Crystal record: La5Ga4Al (P4/mmm)

The starting structure is a calculated one from the Alexandria database (agm003644800).

Method
r2SCAN: meta-GGA DFT (our DFT code), gave the structure
HSE06: hybrid DFT (our DFT code), at the r2SCAN geometry
PBEsol: plane-wave DFT (our DFT code), relaxed for itself
MACE-MPA-0: machine-learned potential, relaxed for itself

Computing times, on virtual CPUs of a shared AMD EPYC server
Method | k-points | One run
r2SCAN (our DFT code) | 8×8×2 | 62 s on 2 CPUs
PBEsol (our DFT code) | 8×8×2 | 46 s on 1 CPU
r2SCAN+SOC (our DFT code) | 8×8×2 | 84 s on 2 CPUs
HSE06 (our DFT code) | 8×8×2 | 60 s on 6 CPUs
HISS (our DFT code) | 8×8×2 | 51 s on 6 CPUs
MACE-MPA-0 | n/a | under 1 s on 1 CPU
One run is the wall time to compute the 10-atom cell from scratch, at fixed geometry with those k-points, plus any analysis of its bands, orbitals and charges, which differs between methods.

HSE06 tends to make a metal's bands too wide and its moments too large, so a GGA is often nearer to measurement. The density of states is a broadened average over interpolated bands, and can be 20% or more from the value at the Fermi level itself.

Structure
The crystal is tetragonal (P4/mmm). Its primitive cell in fractional coordinates:
a, b, c = 3.769, 3.769, 19.002 Å; α, β, γ = 90°, 90°, 90°
Al 0.5 0.5 0.5
Ga 0.5 0.5 0.0996
Ga 0.5 0.5 0.9004
Ga 0.5 0.5 0.2987
Ga 0.5 0.5 0.7013
La 0 0 0
La 0 0 0.199
La 0 0 0.801
La 0 0 0.3976
La 0 0 0.6024

Properties
Property | r2SCAN | HSE06 | PBEsol | MACE-MPA-0
Formation energy (eV/atom) | −0.579 | n/a | −0.519 | −0.535
Volume per atom (Å³) | 26.99 | n/a | 25.74 | 26.83
Bulk modulus (GPa) | n/a | n/a | 58 | 51
Density of states at E_F (states/eV per atom) | 0.46 | 0.32 | 0.60 | n/a
Shear modulus (GPa) | n/a | n/a | 30 | 23
Debye temperature from elasticity (K) | n/a | n/a | 244 | 216
Highest phonon at Γ (cm⁻¹) | n/a | n/a | 206 | 200

It has no band gap in r2SCAN, and the states at the Fermi level are mainly La d and Ga p. It has none in HSE06 or HISS either. r2SCAN in the program GPAW has no result, as it didn't converge within the allowed steps. PBEsol in the program GPAW has no result, as it didn't converge within the allowed steps.

Stability
At 0 K, PBEsol finds no imaginary vibration at the zone centre, though MACE-MPA-0 finds a vibration that is very soft or unstable.